Relaxed structures: LaFe2

In LaFe2, the spins of the Fe atoms were started parallel, alternating in sign from one plane of Fe to the next, or absent. The atoms, the lattice and the sizes of the moments relaxed in each state.

LaFe2 (Fd-3m), spins ferromagnetic, relaxed in PBEsol (Quantum ESPRESSO):
{"group": "Fd-3m", "origin": 2, "cell": {"a": 7.313}, "sites": [["Fe", "16c", 0, 0, 0], ["La", "8b", 0.125, 0.125, 0.625]]}

LaFe2 (started in Fd-3m), spins alternating (001) planes, relaxed in PBEsol (Quantum ESPRESSO):
{"group": "Imma", "cell": {"a": 5.04, "b": 5.044, "c": 7.525}, "sites": [["Fe", "4b", 0, 0, 0.5], ["Fe", "4c", 0.25, 0.25, 0.25], ["La", "4e", 0, 0.25, 0.875]]}

LaFe2 (Fd-3m), no spin, relaxed in PBEsol (Quantum ESPRESSO):
{"group": "Fd-3m", "origin": 2, "cell": {"a": 7.183}, "sites": [["Fe", "16c", 0, 0, 0], ["La", "8b", 0.125, 0.125, 0.625]]}
